Relaxed structures: Cu2InGaO4

In Cu2InGaO4, every In atom was replaced by Al or Sc. Each began in the structure of Cu2InGaO4, and the atoms and the lattice relaxed within its symmetry.

Cu2InGaO4 (P-3m1), relaxed in LDA (CP2K):
{"group": "P-3m1", "cell": {"a": 3.115, "c": 11.488}, "sites": [["Cu", "2d", "1/3", "2/3", 0.2586], ["Ga", "1b", 0, 0, 0.5], ["In", "1a", 0, 0, 0], ["O", "2d", "1/3", "2/3", 0.0999], ["O", "2d", "1/3", "2/3", 0.4176]]}
